Relaxed structures from a DFT study of Zn on Ta's site in SrBi2Ta2O9 (Cmc21)

They can include metastable forms and reference structures, such as a clean host or a free molecule. Learned potentials proposed many of the starting structures, and made any amorphous part.

A periodic cell (Bi16O72Sr8Ta15Zn, charge -3), relaxed in r2SCAN:
112
Lattice="0 0 -11.1166 0 11.1055 -5.5583 12.5713 -2.7764 0" pbc="T T T"
O 10.321 8.444 -15.582
O 1.686 8.358 -15.415
O 6.297 8.418 -15.122
O 12.544 3.913 -14.085
O 8.627 4.588 -14.086
O 3.95 7.325 -14.09
Ta 10.48 4.191 -14.015
Ta 2.108 6.923 -14.028
Sr 0.098 9.781 -13.987
Bi 5.031 3.962 -13.513
Bi 7.558 6.746 -13.525
Bi 5.024 9.533 -13.528
O 10.42 2.664 -12.799
O 10.336 8.198 -12.781
O 2.087 5.48 -12.742
O 1.697 2.73 -12.626
O 10.883 5.482 -12.606
O 1.682 8.255 -12.618
O 6.31 2.698 -12.33
O 6.272 5.456 -12.339
O 6.301 8.226 -12.337
O 8.622 0.992 -11.355
O 12.538 1.659 -11.321
O 3.972 3.803 -11.317
O 8.618 6.527 -11.334
O 12.524 7.183 -11.29
O 3.968 9.316 -11.328
Ta 2.12 9.74 -11.297
Ta 10.486 1.383 -11.237
Ta 2.11 4.132 -11.193
Sr 0.023 6.941 -11.206
Ta 10.475 6.933 -11.233
Sr 0.08 1.395 -11.103
Bi 7.542 4.333 -10.769
Bi 7.564 -1.198 -10.725
Bi 5.035 7.119 -10.742
Bi 4.911 1.573 -10.56
O 2.132 0.031 -9.972
O 10.407 2.889 -10.012
O 2.112 5.651 -9.965
O 10.432 8.432 -10
O 1.69 2.88 -9.869
O 10.834 0.09 -9.833
O 10.857 5.61 -9.827
O 1.655 8.372 -9.842
O 6.337 2.888 -9.558
O 6.293 5.66 -9.58
O 6.301 8.435 -9.555
O 6.265 0.087 -9.55
O 8.58 -0.941 -8.572
O 3.947 7.332 -8.556
O 12.397 -1.66 -8.545
O 4.146 1.83 -8.521
O 12.542 3.871 -8.532
O 8.623 4.554 -8.522
Ta 2.093 6.991 -8.467
Ta 10.48 -1.395 -8.44
Zn 2.206 1.424 -8.439
Sr 0.045 4.108 -8.424
Ta 10.479 4.168 -8.45
Sr 0.019 9.734 -8.44
Bi 7.567 1.168 -7.965
Bi 4.959 3.857 -7.982
Bi 7.547 6.719 -7.967
Bi 5.039 9.548 -7.954
O 10.414 2.645 -7.23
O 2.108 5.525 -7.151
O 10.443 8.199 -7.245
O 2.06 -0.112 -7.119
O 10.891 5.465 -7.052
O 1.654 8.29 -7.086
O 10.834 -0.079 -7.031
O 1.643 2.801 -7.024
O 6.275 -0.104 -6.768
O 6.293 8.206 -6.786
O 6.33 2.692 -6.743
O 6.274 5.462 -6.747
O 8.613 0.991 -5.757
O 3.966 3.775 -5.755
O 8.638 6.513 -5.8
O 3.961 9.318 -5.798
Sr 0.08 1.371 -5.73
Ta 10.476 1.386 -5.666
O 12.522 1.67 -5.714
Ta 2.103 4.106 -5.736
Sr 0.034 6.937 -5.651
Ta 10.481 6.945 -5.675
O 12.544 7.212 -5.732
Ta 2.119 9.743 -5.638
Bi 7.561 -1.197 -5.169
Bi 5.039 1.56 -5.213
Bi 7.528 4.333 -5.221
Bi 5.055 7.097 -5.223
O 2.11 0.045 -4.36
O 10.4 2.901 -4.443
O 2.079 5.618 -4.382
O 10.88 0.071 -4.27
O 1.688 2.826 -4.276
O 10.884 5.637 -4.271
O 6.273 0.101 -4.004
O 6.291 2.87 -4
O 6.28 5.643 -3.995
O 12.565 -1.64 -2.987
O 8.643 -0.999 -3.009
O 3.947 1.765 -3.002
Ta 10.496 -1.374 -2.896
Ta 2.097 1.399 -2.902
Sr 0.031 4.177 -2.874
Bi 7.533 1.225 -2.372
O 2.099 -0.071 -1.621
O 10.892 -0.089 -1.484
O 6.301 -0.136 -1.239

A periodic cell (Bi16O72Sr8Ta15Zn, charge -1), relaxed in r2SCAN:
112
Lattice="0 0 -11.1166 0 11.1055 -5.5583 12.5713 -2.7764 0" pbc="T T T"
O 10.402 8.415 -15.564
O 1.704 8.396 -15.379
O 6.306 8.435 -15.112
O 8.652 4.519 -14.16
O 0.003 6.702 -14.071
O 3.958 7.335 -14.054
Ta 10.512 4.163 -14.012
Ta 2.1 6.97 -13.957
Sr 0.026 9.736 -13.967
Bi 5.01 4.022 -13.56
Bi 7.57 6.748 -13.501
Bi 5.002 9.495 -13.518
O 10.447 2.656 -12.782
O 2.104 5.422 -12.805
O 10.299 8.174 -12.787
O 1.66 2.671 -12.601
O 10.881 5.47 -12.62
O 1.662 8.211 -12.554
O 6.288 2.675 -12.359
O 6.29 5.435 -12.334
O 6.315 8.234 -12.336
O 3.966 3.771 -11.428
O 8.615 0.992 -11.328
O 12.564 1.631 -11.308
O 8.619 6.429 -11.295
O 12.508 7.206 -11.277
O 3.963 9.299 -11.329
Ta 2.116 9.756 -11.283
Ta 10.468 1.36 -11.227
Ta 2.111 4.106 -11.207
Sr 0.001 6.913 -11.181
Ta 10.476 6.925 -11.223
Sr 0.037 1.382 -11.138
Bi 5.041 1.555 -10.963
Bi 7.56 -1.174 -10.714
Bi 7.52 4.363 -10.702
Bi 5.017 7.139 -10.74
O 2.205 0.071 -10.125
O 10.422 2.864 -9.998
O 2.156 5.653 -10.008
O 10.381 8.413 -9.996
O 10.856 0.059 -9.835
O 1.749 2.863 -9.849
O 10.87 5.588 -9.826
O 1.661 8.394 -9.83
O 6.218 0.132 -9.597
O 6.317 8.432 -9.569
O 6.12 2.819 -9.51
O 6.258 5.654 -9.525
O 8.582 -0.954 -8.623
Zn 1.977 1.22 -8.607
O 0.004 6.613 -8.551
O 3.956 7.363 -8.578
O 12.44 -1.631 -8.473
Ta 10.485 4.149 -8.455
O 8.622 4.507 -8.528
Ta 2.091 6.973 -8.487
Ta 10.451 -1.408 -8.445
Sr 0.082 4.084 -8.438
Sr 0.011 9.726 -8.439
Bi 7.441 1.261 -8.053
Bi 7.566 6.774 -7.957
Bi 5.003 9.525 -7.98
Bi 4.948 4.073 -7.905
O 3.412 2.176 -7.54
O 2.038 -0.248 -7.229
O 10.495 2.65 -7.198
O 2.207 5.475 -7.2
O 10.448 8.213 -7.238
O 10.899 5.459 -7.067
O 1.645 8.223 -7.071
O 10.786 -0.104 -7.028
O 2.103 2.715 -7.003
O 6.226 -0.046 -6.8
O 6.234 2.706 -6.787
O 6.275 5.495 -6.754
O 6.31 8.237 -6.8
O 0.129 4.258 -5.879
O 8.642 6.526 -5.81
O 12.562 7.194 -5.758
O 3.961 9.271 -5.848
O 8.608 1.067 -5.688
Ta 10.444 1.345 -5.688
Sr 0.123 1.42 -5.72
Sr 0.011 6.901 -5.653
Ta 10.495 6.924 -5.689
Ta 2.111 9.694 -5.681
O 4.051 3.953 -5.597
Ta 2.177 4.245 -5.608
Bi 7.528 -1.176 -5.197
Bi 4.99 1.628 -5.221
Bi 7.563 4.347 -5.18
Bi 5.062 7.122 -5.209
O 2.145 0.136 -4.459
O 10.588 2.834 -4.434
O 2.08 5.723 -4.419
O 10.918 0.053 -4.295
O 10.887 5.604 -4.296
O 1.764 2.881 -4.24
O 6.259 0.11 -4.014
O 6.322 2.873 -3.982
O 6.315 5.667 -3.988
O 12.565 -1.646 -3.02
O 8.639 -0.962 -3.029
Ta 10.497 -1.377 -2.914
Ta 2.112 1.394 -2.889
O 3.959 1.782 -2.896
Sr 0.01 4.165 -2.841
Bi 7.535 1.21 -2.479
O 2.115 -0.164 -1.73
O 10.881 -0.09 -1.493
O 6.23 -0.036 -1.225

A periodic cell (Bi16O72Sr8Ta15Zn, charge +1), relaxed in r2SCAN:
112
Lattice="0 0 -11.1166 0 11.1055 -5.5583 12.5713 -2.7764 0" pbc="T T T"
O 10.334 8.415 -15.56
O 6.308 8.442 -15.095
O 8.628 4.584 -14.168
O 12.543 3.957 -14.084
Ta 2.103 6.926 -14.065
Sr 12.57 6.928 -14.071
O 3.966 7.294 -14.138
Ta 10.491 4.178 -14.037
Bi 7.545 6.839 -13.552
Bi 5.055 4.125 -13.545
Bi 4.963 9.567 -13.464
O 10.453 2.695 -12.781
O 10.294 8.231 -12.754
O 1.725 8.404 -12.737
O 10.857 5.509 -12.633
O 2.056 5.62 -12.637
O 6.273 2.683 -12.39
O 6.313 5.488 -12.362
O 6.292 8.253 -12.319
O 0.075 10.053 -11.484
O 8.606 1.039 -11.383
O 4.022 3.903 -11.424
Ta 10.476 1.371 -11.255
O 0.004 4.349 -11.326
Sr 0.016 6.864 -11.286
Ta 10.463 6.919 -11.254
O 3.921 9.235 -11.325
Sr 0.054 1.443 -11.22
Ta 2.162 4.151 -11.215
O 8.63 6.519 -11.211
Ta 2.044 9.605 -11.179
Bi 5.095 1.556 -10.941
Bi 7.543 -1.18 -10.705
Bi 7.574 4.379 -10.724
Bi 4.981 7.158 -10.745
O 1.825 2.789 -9.953
O 10.499 2.872 -10.008
O 10.547 8.406 -9.987
O 10.832 0.05 -9.87
O 2.13 5.569 -9.863
O 10.999 5.611 -9.88
O 1.623 8.285 -9.901
O 2.18 -0.094 -9.765
O 6.235 0.164 -9.6
O 6.212 2.889 -9.559
O 6.285 8.444 -9.565
O 6.234 5.615 -9.509
O 8.562 -0.931 -8.609
O 8.666 4.587 -8.634
O 3.937 7.386 -8.592
O 12.414 -1.685 -8.502
Ta 10.451 -1.397 -8.464
Zn 1.837 1.426 -8.532
Sr 0.027 4.12 -8.496
Ta 10.512 4.185 -8.484
O 0.033 6.638 -8.464
Ta 2.085 6.938 -8.389
Sr 0.007 9.759 -8.412
Bi 7.558 1.185 -8.004
Bi 5.095 4.138 -8.046
Bi 7.555 6.832 -7.969
Bi 4.96 9.511 -7.966
O 10.426 2.7 -7.224
O 10.422 8.235 -7.241
O 10.815 -0.051 -7.084
O 1.713 2.86 -7.139
O 10.893 5.504 -7.095
O 1.692 8.361 -7.129
O 2.253 5.582 -7.034
O 2.453 0.261 -6.864
O 3.808 0.689 -6.872
O 6.29 -0.101 -6.81
O 6.169 2.608 -6.832
O 6.293 5.442 -6.818
O 6.292 8.253 -6.793
O 8.606 1.016 -5.792
O 12.559 1.639 -5.772
O 8.614 6.526 -5.826
O 3.97 9.316 -5.792
Sr 12.566 -1.363 -5.741
Ta 10.46 1.389 -5.71
Ta 2.082 4.056 -5.733
Sr 0.013 6.923 -5.686
Ta 10.481 6.956 -5.706
O 12.558 7.246 -5.73
O 3.965 3.623 -5.595
Ta 2.123 9.766 -5.607
Bi 7.514 -1.197 -5.24
Bi 5.047 1.72 -5.185
Bi 7.646 4.415 -5.159
Bi 5.006 7.178 -5.17
O 1.619 2.735 -4.357
O 10.444 2.87 -4.434
O 1.687 8.288 -4.379
O 2.034 -0.093 -4.256
O 10.875 0.053 -4.311
O 2.07 5.517 -4.296
O 10.86 5.615 -4.327
O 6.2 0.16 -4.103
O 6.358 2.918 -4
O 6.318 5.698 -4.004
O 3.941 1.713 -3.289
O 8.598 -0.992 -3.023
Ta 10.448 -1.355 -2.929
O 0.021 1.168 -2.898
Ta 2.044 1.393 -2.926
Sr 0.027 4.185 -2.906
Bi 7.551 1.228 -2.441
O 1.823 2.815 -1.613
O 10.851 -0.061 -1.53
O 2.167 0.052 -1.494
O 6.203 -0.006 -1.238

A periodic cell (Bi16O72Sr8Ta15Zn, charge +3), relaxed in r2SCAN:
112
Lattice="0 0 -11.1166 0 11.1055 -5.5583 12.5713 -2.7764 0" pbc="T T T"
O 10.382 8.407 -15.527
O 1.634 8.433 -15.404
O 6.221 8.418 -15.056
O 0.009 6.718 -14.08
O 3.904 7.623 -14.122
Ta 10.443 4.188 -13.994
O 8.589 4.578 -14.027
Ta 2.054 6.957 -14.034
Sr 12.524 6.954 -14.037
Bi 5.003 9.56 -13.56
Bi 4.988 3.906 -13.471
Bi 7.453 6.774 -13.509
O 10.428 2.719 -12.738
O 2.155 5.544 -12.745
O 10.374 8.248 -12.723
O 1.717 2.768 -12.648
O 10.871 5.537 -12.611
O 1.688 8.327 -12.61
O 6.315 2.697 -12.253
O 6.155 8.227 -12.312
O 6.216 5.506 -12.21
O 3.824 9.81 -11.751
O 0.164 10.144 -11.484
O 12.544 1.661 -11.355
O 8.584 0.986 -11.293
O 3.954 3.757 -11.329
Sr 0.002 1.428 -11.195
Ta 10.451 1.376 -11.217
Ta 2.075 4.135 -11.24
Sr 12.539 4.122 -11.238
O 8.563 6.606 -11.207
Ta 10.378 6.937 -11.241
Ta 1.998 9.646 -11.17
Bi 7.501 -1.223 -10.682
Bi 7.564 4.269 -10.726
Bi 5.001 6.917 -10.706
Bi 4.926 1.654 -10.632
O 10.414 2.872 -9.97
O 2.139 5.676 -9.995
O 10.558 8.392 -9.959
O 2.632 0.026 -9.913
O 1.618 2.893 -9.915
O 10.948 5.642 -9.882
O 10.862 0.071 -9.841
O 1.749 8.425 -9.819
O 6.266 8.279 -9.56
O 6.434 2.81 -9.477
O 6.08 5.428 -9.453
O 6.073 -0.032 -9.437
O 8.611 -0.988 -8.555
O 2.982 -0.347 -8.556
O 4.051 2.35 -8.592
O 12.562 3.927 -8.605
O 8.651 4.608 -8.597
O 12.501 -1.688 -8.516
Zn 2.129 1.71 -8.465
Ta 10.501 4.199 -8.465
Ta 2.076 6.867 -8.457
O 3.916 7.263 -8.454
Ta 10.536 -1.393 -8.441
Sr 12.563 1.359 -8.417
Sr 12.509 7.012 -8.418
Bi 7.654 1.042 -7.916
Bi 5.296 3.845 -7.86
Bi 7.578 6.745 -7.908
Bi 5.013 9.44 -7.898
O 10.494 2.733 -7.166
O 1.964 5.507 -7.158
O 10.504 8.244 -7.194
O 10.861 -0.02 -7.057
O 10.913 5.529 -7.075
O 1.607 8.296 -7.107
O 1.625 2.738 -6.927
O 6.23 -0.161 -6.776
O 6.298 5.367 -6.768
O 6.298 8.148 -6.716
O 6.433 2.589 -6.65
O 3.996 3.951 -6.084
O 8.614 0.964 -5.8
O 8.604 6.573 -5.841
O 3.918 9.143 -5.834
Ta 2.057 9.591 -5.76
Ta 10.448 1.388 -5.663
Ta 2.096 4.115 -5.71
Ta 10.449 6.945 -5.671
O 0.032 10.036 -5.667
Sr 12.545 -1.307 -5.613
Sr 12.528 4.125 -5.649
O 0.004 4.413 -5.607
Bi 4.942 7.083 -5.166
Bi 7.499 -1.358 -5.14
Bi 5.067 1.427 -5.116
Bi 7.565 4.258 -5.027
O 2.155 0.126 -4.436
O 10.378 2.883 -4.388
O 2.224 5.713 -4.412
O 10.817 0.065 -4.265
O 10.83 5.604 -4.295
O 1.872 2.905 -4.219
O 6.252 -0.002 -3.994
O 6.303 2.812 -3.925
O 6.258 5.636 -3.94
O 8.59 -1.129 -3.009
O 0.046 1.207 -2.971
Ta 10.453 -1.367 -2.892
Ta 2.123 1.411 -2.881
Sr 12.564 1.384 -2.878
O 4 1.738 -2.917
Bi 7.501 1.153 -2.306
O 10.824 -0.053 -1.506
O 2.132 -0.002 -1.498
O 6.226 -0.151 -1.164

A periodic cell (Bi16O72Sr8Ta15Zn, charge -2, atomic moments summing to 0.9 μB), relaxed in r2SCAN:
112
Lattice="0 0 -11.1166 0 11.1055 -5.5583 12.5713 -2.7764 0" pbc="T T T"
O 10.355 8.442 -15.578
O 1.695 8.366 -15.406
O 6.291 8.422 -15.111
O 12.552 3.909 -14.091
O 8.63 4.568 -14.105
O 3.951 7.319 -14.091
Ta 10.487 4.182 -14.013
Ta 2.104 6.925 -14.023
Sr 0.079 9.76 -13.981
Bi 5.028 3.967 -13.519
Bi 7.559 6.74 -13.515
Bi 5.02 9.518 -13.513
O 10.434 2.654 -12.797
O 2.096 5.462 -12.754
O 10.35 8.193 -12.784
O 1.699 2.717 -12.62
O 10.884 5.472 -12.608
O 1.685 8.242 -12.61
O 6.294 2.679 -12.328
O 6.275 5.442 -12.333
O 6.304 8.219 -12.33
O 8.621 0.988 -11.349
O 12.552 1.64 -11.308
O 3.972 3.787 -11.325
O 8.621 6.491 -11.328
O 12.528 7.179 -11.293
O 3.968 9.302 -11.317
Ta 2.119 9.736 -11.291
Ta 10.481 1.378 -11.233
Ta 2.114 4.137 -11.203
Sr 0.021 6.937 -11.199
Ta 10.478 6.926 -11.23
Sr 0.072 1.389 -11.115
Bi 7.541 -1.199 -10.724
Bi 4.93 1.573 -10.669
Bi 7.53 4.34 -10.746
Bi 5.028 7.129 -10.74
O 2.147 0.052 -9.981
O 10.415 2.885 -10.014
O 2.122 5.65 -9.972
O 10.423 8.428 -10.003
O 1.716 2.873 -9.859
O 10.846 0.081 -9.829
O 10.862 5.609 -9.825
O 1.66 8.37 -9.836
O 6.274 5.65 -9.557
O 6.235 0.102 -9.544
O 6.263 2.872 -9.54
O 6.306 8.426 -9.55
O 8.591 -0.953 -8.563
O 3.951 7.329 -8.551
O 12.438 -1.659 -8.529
O 4.064 1.823 -8.525
O 12.545 3.87 -8.53
O 8.619 4.547 -8.53
Ta 2.094 6.992 -8.464
Ta 10.474 -1.394 -8.443
Zn 2.112 1.406 -8.448
Sr 0.047 4.114 -8.419
Ta 10.479 4.164 -8.449
Sr 0.021 9.731 -8.434
Bi 7.556 1.184 -7.96
Bi 4.976 3.959 -7.96
Bi 7.554 6.728 -7.961
Bi 5.031 9.536 -7.955
O 10.416 2.641 -7.231
O 2.118 5.508 -7.166
O 10.445 8.194 -7.245
O 2.08 -0.134 -7.137
O 1.665 8.282 -7.075
O 10.839 -0.087 -7.033
O 1.677 2.78 -7.032
O 10.889 5.461 -7.05
O 6.263 -0.098 -6.769
O 6.281 2.678 -6.77
O 6.272 5.458 -6.753
O 6.299 8.211 -6.775
O 8.608 0.998 -5.765
O 3.973 3.791 -5.757
O 8.636 6.515 -5.793
O 3.962 9.316 -5.794
Sr 0.071 1.373 -5.715
Ta 10.47 1.377 -5.671
O 12.54 1.643 -5.74
Ta 2.11 4.116 -5.724
Ta 10.484 6.937 -5.675
O 12.552 7.204 -5.732
Sr 0.035 6.931 -5.649
Ta 2.118 9.742 -5.637
Bi 7.554 -1.201 -5.167
Bi 5.031 1.55 -5.186
Bi 7.534 4.339 -5.203
Bi 5.044 7.104 -5.204
O 2.114 0.052 -4.374
O 10.426 2.889 -4.447
O 2.084 5.623 -4.395
O 10.874 0.067 -4.273
O 1.701 2.829 -4.275
O 10.883 5.63 -4.272
O 6.271 0.096 -3.996
O 6.293 2.868 -3.998
O 6.282 5.646 -3.992
O 12.566 -1.638 -2.993
O 8.638 -0.998 -3.004
O 3.95 1.763 -2.991
Ta 10.493 -1.379 -2.895
Ta 2.097 1.395 -2.901
Sr 0.028 4.168 -2.871
Bi 7.537 1.215 -2.375
O 2.102 -0.082 -1.629
O 10.89 -0.094 -1.483
O 6.286 -0.128 -1.226

A periodic cell (Bi16O72Sr8Ta15Zn, atomic moments summing to 0.9 μB), relaxed in r2SCAN:
112
Lattice="0 0 -11.1166 0 11.1055 -5.5583 12.5713 -2.7764 0" pbc="T T T"
O 10.327 8.426 -15.563
O 1.676 8.337 -15.463
O 6.34 8.414 -15.101
O 8.623 4.579 -14.155
O 12.535 3.962 -14.081
Ta 2.106 6.939 -14.071
O 3.964 7.294 -14.149
Sr 0.001 9.712 -14.051
Ta 10.487 4.181 -14.025
Bi 5.034 4.05 -13.553
Bi 7.544 6.787 -13.558
Bi 5.028 9.536 -13.48
O 10.438 2.695 -12.777
O 10.306 8.22 -12.759
O 1.713 2.785 -12.673
O 2.052 5.581 -12.697
O 1.719 8.373 -12.697
O 10.865 5.513 -12.621
O 6.301 2.682 -12.372
O 6.309 5.462 -12.348
O 6.311 8.218 -12.316
O 0.094 10.069 -11.456
O 3.983 3.861 -11.449
O 8.62 1.022 -11.333
O 12.562 1.628 -11.318
Sr 0.014 6.89 -11.263
O 3.931 9.271 -11.341
Sr 0.038 1.429 -11.208
Ta 10.478 1.379 -11.235
Ta 2.135 4.17 -11.228
O 8.633 6.512 -11.208
Ta 10.45 6.926 -11.243
Ta 2.057 9.609 -11.159
Bi 5.099 1.524 -10.954
Bi 5.013 7.125 -10.752
Bi 7.58 -1.175 -10.695
Bi 7.548 4.344 -10.728
O 10.476 2.895 -10.008
O 10.522 8.418 -9.992
O 2.135 -0.009 -9.875
O 1.767 2.87 -9.916
O 2.138 5.641 -9.931
O 10.996 5.631 -9.869
O 1.621 8.342 -9.853
O 10.851 0.066 -9.848
O 6.236 0.136 -9.575
O 6.213 2.864 -9.573
O 6.3 8.416 -9.568
O 6.241 5.607 -9.513
O 8.564 -0.945 -8.614
Zn 1.789 1.479 -8.584
O 8.664 4.597 -8.624
O 3.935 7.391 -8.58
O 12.399 -1.688 -8.515
Ta 10.448 -1.393 -8.45
Sr 0.021 4.139 -8.45
Ta 10.507 4.193 -8.477
O 0.022 6.646 -8.493
Ta 2.092 6.941 -8.396
Sr 0.003 9.769 -8.391
Bi 7.555 1.213 -7.978
Bi 5.109 4.116 -8.007
Bi 7.583 6.816 -7.968
Bi 5.016 9.525 -7.986
O 3.613 0.583 -7.304
O 10.418 2.704 -7.225
O 10.437 8.233 -7.235
O 10.807 -0.061 -7.064
O 2.353 0.105 -7.09
O 1.71 2.806 -7.078
O 2.192 5.539 -7.101
O 10.898 5.501 -7.084
O 1.674 8.326 -7.104
O 6.309 -0.119 -6.787
O 6.23 2.659 -6.836
O 6.295 5.467 -6.81
O 6.311 8.255 -6.798
O 8.606 1.021 -5.771
O 12.53 1.643 -5.77
O 8.62 6.526 -5.837
O 3.966 9.326 -5.785
Sr 0.004 1.436 -5.692
Ta 10.471 1.401 -5.698
Ta 2.132 4.07 -5.727
Sr 0.012 6.928 -5.671
Ta 10.478 6.954 -5.692
O 12.542 7.237 -5.732
O 3.987 3.784 -5.65
Ta 2.122 9.764 -5.626
Bi 7.563 -1.2 -5.196
Bi 5.036 1.62 -5.173
Bi 7.611 4.362 -5.156
Bi 5.03 7.163 -5.186
O 2.134 0.025 -4.366
O 10.431 2.888 -4.431
O 2.041 5.584 -4.353
O 10.867 0.073 -4.293
O 1.672 2.789 -4.311
O 10.857 5.628 -4.305
O 6.291 0.085 -3.992
O 6.361 2.877 -3.987
O 6.315 5.681 -4.014
O 8.628 -1.002 -2.999
O 3.956 1.807 -2.995
Ta 10.487 -1.356 -2.911
O 0.008 1.163 -2.947
Ta 2.103 1.424 -2.898
Sr 0.021 4.196 -2.901
Bi 7.565 1.209 -2.466
O 2.119 -0.022 -1.579
O 10.87 -0.056 -1.51
O 6.226 -0.003 -1.207

A periodic cell (Bi16O72Sr8Ta15Zn, charge +2, atomic moments summing to 0.9 μB), relaxed in r2SCAN:
112
Lattice="0 0 -11.1166 0 11.1055 -5.5583 12.5713 -2.7764 0" pbc="T T T"
O 10.316 8.402 -15.542
O 6.322 8.436 -15.106
O 8.636 4.606 -14.162
O 12.548 3.964 -14.082
Ta 2.107 6.932 -14.073
Sr 12.558 6.913 -14.074
O 3.979 7.281 -14.148
Ta 10.496 4.179 -14.03
Bi 7.561 6.831 -13.559
Bi 5.057 4.155 -13.493
Bi 4.99 9.489 -13.54
O 10.453 2.714 -12.761
O 1.842 2.806 -12.713
O 2.052 5.614 -12.659
O 10.286 8.251 -12.724
O 1.755 8.419 -12.749
O 10.86 5.525 -12.636
O 6.282 2.689 -12.36
O 6.332 5.493 -12.352
O 6.29 8.234 -12.332
O 0.107 10.066 -11.51
O 8.608 1.046 -11.388
O 4.029 3.94 -11.4
O 3.924 9.288 -11.351
O 0.001 4.349 -11.339
Sr 0.008 6.86 -11.289
Sr 0.027 1.445 -11.24
Ta 10.482 1.372 -11.249
Ta 2.162 4.17 -11.22
O 8.634 6.519 -11.187
Ta 10.454 6.913 -11.242
Ta 2.04 9.582 -11.143
Bi 5.093 1.533 -10.934
Bi 7.561 -1.195 -10.724
Bi 7.562 4.37 -10.714
Bi 4.966 7.162 -10.744
O 10.507 2.863 -9.991
O 10.563 8.396 -9.964
O 10.828 0.043 -9.874
O 1.804 2.82 -9.949
O 2.116 5.598 -9.891
O 11.012 5.606 -9.882
O 1.615 8.294 -9.891
O 2.167 -0.087 -9.775
O 6.24 0.153 -9.624
O 6.266 8.453 -9.577
O 6.206 2.876 -9.529
O 6.219 5.617 -9.506
O 8.552 -0.938 -8.627
Zn 1.778 1.455 -8.588
O 8.666 4.587 -8.637
O 3.925 7.397 -8.603
O 12.396 -1.704 -8.512
Ta 10.439 -1.401 -8.459
Sr 0 4.125 -8.488
Ta 10.51 4.188 -8.478
O 0.039 6.637 -8.456
Ta 2.079 6.913 -8.368
Sr 12.565 6.983 -8.396
Bi 7.536 1.175 -8.017
Bi 5.083 4.133 -8.046
Bi 7.559 6.826 -7.971
Bi 4.942 9.501 -7.952
O 10.433 2.717 -7.201
O 10.421 8.254 -7.221
O 10.803 -0.037 -7.09
O 1.664 2.79 -7.104
O 2.275 5.521 -7.074
O 10.885 5.515 -7.101
O 1.69 8.334 -7.117
O 2.644 0.344 -6.964
O 6.294 -0.161 -6.863
O 3.85 0.872 -6.918
O 6.139 2.565 -6.808
O 6.303 5.42 -6.823
O 6.28 8.236 -6.798
O 8.592 1.025 -5.785
O 0 4.419 -5.765
O 8.61 6.538 -5.828
O 3.969 9.306 -5.787
Sr 12.514 -1.367 -5.708
Ta 10.431 1.39 -5.705
Ta 2.042 4.044 -5.717
Sr 12.563 4.151 -5.678
Ta 10.48 6.961 -5.702
O 12.556 7.244 -5.735
O 3.94 3.594 -5.581
Ta 2.118 9.761 -5.607
Bi 7.476 -1.212 -5.27
Bi 5.016 7.15 -5.185
Bi 5.096 1.783 -5.076
Bi 7.685 4.441 -5.145
O 10.436 2.859 -4.415
O 1.684 8.293 -4.378
O 2.055 -0.049 -4.32
O 10.867 0.046 -4.312
O 1.604 2.742 -4.331
O 2.081 5.532 -4.325
O 10.857 5.607 -4.335
O 6.206 0.18 -4.123
O 6.342 5.718 -4.011
O 6.392 2.969 -3.945
O 3.95 1.717 -3.251
O 8.582 -0.999 -2.998
Ta 10.418 -1.351 -2.924
O 0.038 1.159 -2.876
Ta 2.031 1.393 -2.91
Sr 0.014 4.188 -2.901
Bi 7.575 1.234 -2.398
O 2.179 0.017 -1.522
O 10.849 -0.05 -1.541
O 6.203 -0.002 -1.239
